Tetragonal Ta12OsRu3 from first principles

This crystal was derived from Ta3Ru (P4/mmm) by replacing 25% of the Ru by Os in an ordered pattern.

The geometry is from r2SCAN (VASP, 450 eV cutoff) under symmetry constraints. Values from PBEsol (GPAW), the machine-learned potential PET-OMat-S and optB86b-vdW (VASP) follow a separate relaxation.

Computing times, on virtual CPUs of a shared AMD EPYC server
Method | k-points | One run
r2SCAN (VASP) | 6×6×6 | not given
PBEsol (GPAW) | 6×6×6 | 7.2 min on 8 CPUs
optB86b-vdW (VASP) | 6×6×6 | not given
PET-OMat-S | n/a | under 1 s on 1 CPU
One run is the wall time to compute the 16-atom cell from scratch, at fixed geometry with those k-points, plus any analysis of its bands, orbitals and charges, which differs between methods.

Optical values are for the mean permittivity over polarisations, from direct transitions, broadened by 0.1 eV or more, and lack excitons, local fields and phonons. They have a k-mesh of their own (8×8×8), which can leave them a few per cent off. Free electrons have Gaussian fillings of 0.2 eV here, and an assumed damping of 0.1 eV. In tests on known metals, the reflectance of orange or red light was typically 5 points off, but up to 30 in coloured ones such as copper and gold. In tests on known crystals, the index and extinction at 193 nm were typically 0.1 off, and at times 0.6. The density of states is a broadened average over interpolated bands, and can be 20% or more from the value at the Fermi level itself.

{"space_group": "I4/mmm (No. 139)", "abc_angstrom": [6.411, 6.411, 13.146], "angles": [90, 90, 90], "sites": [["Os", "2a", 0, 0, 0], ["Ru", "4c", 0, 0.5, 0], ["Ru", "2b", 0, 0, 0.5], ["Ta", "4e", 0, 0, 0.2496], ["Ta", "4d", 0, 0.5, 0.25], ["Ta", "16m", 0.2501, 0.2501, 0.1213]]}

Property | Method and value
Formation energy (eV/atom) | r2SCAN gives −0.312, PBEsol gives −0.255, PET-OMat-S gives −0.271, optB86b-vdW gives −0.268
Volume per atom (Å³) | r2SCAN gives 16.88, PBEsol gives 16.57, PET-OMat-S gives 17.11, optB86b-vdW gives 16.81
Reflectance at 589 nm (%) | r2SCAN gives 54.4
Refractive index at 589 nm | r2SCAN gives 3.44
Extinction coefficient at 193 nm | r2SCAN gives 3.07
Bulk modulus (GPa) | PET-OMat-S gives 223
Density of states within 0.4 eV of E_F (states/eV per atom) | r2SCAN gives 0.49, PBEsol gives 0.55, optB86b-vdW gives 0.56

It has no band gap in r2SCAN, and the states at the Fermi level are mainly Ta d and Ru d.

At 0 K, PET-OMat-S finds no imaginary vibration in a supercell of 64 atoms.